Relaxed structures: Mg2SSe

Biaxial strain was applied to Mg2SSe in the (001) plane. Positive strain is tensile. The atoms and the rest of the lattice relaxed, so that the only stress is the imposed one.

Mg2SSe (I-42d), relaxed in r2SCAN (VASP):
{"group": "I-42d", "cell": {"a": 5.798, "c": 11.571}, "sites": [["Mg", "8d", 0.234, 0.75, 0.625], ["S", "4b", 0, 0, 0.5], ["Se", "4a", 0, 0, 0]]}

Mg2SSe (I-42d), relaxed in TPSS (VASP):
{"group": "I-42d", "cell": {"a": 5.837, "c": 11.643}, "sites": [["Mg", "8d", 0.2333, 0.75, 0.625], ["S", "4b", 0, 0, 0.5], ["Se", "4a", 0, 0, 0]]}

Mg2SSe (I-42d), -1% biaxial strain in the (001) plane, relaxed in r2SCAN (VASP):
{"group": "I-42d", "cell": {"a": 5.74, "c": 11.728}, "sites": [["Mg", "8d", 0.2339, 0.75, 0.625], ["S", "4b", 0, 0, 0.5], ["Se", "4a", 0, 0, 0]]}

Mg2SSe (I-42d), -1% biaxial strain in the (001) plane, relaxed in PBEsol (VASP):
{"group": "I-42d", "cell": {"a": 5.738, "c": 11.723}, "sites": [["Mg", "8d", 0.2334, 0.75, 0.625], ["S", "4b", 0, 0, 0.5], ["Se", "4a", 0, 0, 0]]}

Mg2SSe (I-42d), -2% biaxial strain in the (001) plane, relaxed in r2SCAN (VASP):
{"group": "I-42d", "cell": {"a": 5.682, "c": 11.879}, "sites": [["Mg", "8d", 0.2338, 0.75, 0.625], ["S", "4b", 0, 0, 0.5], ["Se", "4a", 0, 0, 0]]}

Mg2SSe (I-42d), -2% biaxial strain in the (001) plane, relaxed in PBEsol (VASP):
{"group": "I-42d", "cell": {"a": 5.68, "c": 11.881}, "sites": [["Mg", "8d", 0.2333, 0.75, 0.625], ["S", "4b", 0, 0, 0.5], ["Se", "4a", 0, 0, 0]]}

Mg2SSe (I-42d), -3% biaxial strain in the (001) plane, relaxed in r2SCAN (VASP):
{"group": "I-42d", "cell": {"a": 5.624, "c": 12.024}, "sites": [["Mg", "8d", 0.2337, 0.75, 0.625], ["S", "4b", 0, 0, 0.5], ["Se", "4a", 0, 0, 0]]}

Mg2SSe (I-42d), -3% biaxial strain in the (001) plane, relaxed in PBEsol (VASP):
{"group": "I-42d", "cell": {"a": 5.622, "c": 12.032}, "sites": [["Mg", "8d", 0.2331, 0.75, 0.625], ["S", "4b", 0, 0, 0.5], ["Se", "4a", 0, 0, 0]]}

Mg2SSe (I-42d), -3% biaxial strain in the (001) plane, relaxed in TPSS (VASP):
{"group": "I-42d", "cell": {"a": 5.662, "c": 12.104}, "sites": [["Mg", "8d", 0.2329, 0.75, 0.625], ["S", "4b", 0, 0, 0.5], ["Se", "4a", 0, 0, 0]]}

Mg2SSe (I-42d), -3% biaxial strain in the (001) plane, other dimensions held, relaxed in r2SCAN (VASP):
{"group": "I-42d", "cell": {"a": 5.624, "c": 11.571}, "sites": [["Mg", "8d", 0.2338, 0.75, 0.625], ["S", "4b", 0, 0, 0.5], ["Se", "4a", 0, 0, 0]]}

Mg2SSe (I-42d), -3% biaxial strain in the (001) plane, other dimensions held, relaxed in PBEsol (VASP):
{"group": "I-42d", "cell": {"a": 5.622, "c": 11.559}, "sites": [["Mg", "8d", 0.2333, 0.75, 0.625], ["S", "4b", 0, 0, 0.5], ["Se", "4a", 0, 0, 0]]}
